Relaxed structures: Ga2AlP3

Films of Ga2AlP3 with (11-20) faces were cut to different thicknesses. Each has the bulk's composition, and bare surfaces. Indices refer to the conventional cell of the ordered crystal (P3m1). On the cubic axes of the simpler crystal in which Al and Ga aren't told apart, (11-20) is of the type {110}. The in-plane lattice was held at the bulk's, and all atoms relaxed.

The (11-20) surface of Ga2AlP3 (P3m1), 9.7 Å film, relaxed in PBE (VASP):
30
Lattice="9.5328 0 0 0 6.7433 0 0 0 20.79" pbc="T T F"
P 5.589 1.165 6.302
P 2.41 3.405 6.316
P 8.77 5.66 6.299
Al 3.352 1.364 6.947
Ga 0.162 3.605 6.928
Ga 6.519 5.852 6.916
Ga 6.279 2.148 8.38
Al 3.103 4.386 8.371
P 5.486 4.4 8.448
P 2.32 6.64 8.45
Ga 9.459 6.643 8.381
P 8.666 2.15 8.453
Al 3.111 1.038 10.395
P 5.505 1.062 10.395
P 2.354 3.31 10.395
Ga 9.483 3.292 10.395
Ga 6.298 5.543 10.395
P 8.692 5.556 10.395
P 8.666 2.15 12.337
P 5.486 4.4 12.342
P 2.32 6.64 12.34
Ga 6.279 2.148 12.41
Al 3.103 4.386 12.419
Ga 9.459 6.643 12.409
Al 3.352 1.364 13.842
Ga 0.162 3.605 13.862
Ga 6.519 5.852 13.874
P 5.589 1.165 14.488
P 2.41 3.405 14.474
P 8.77 5.66 14.491
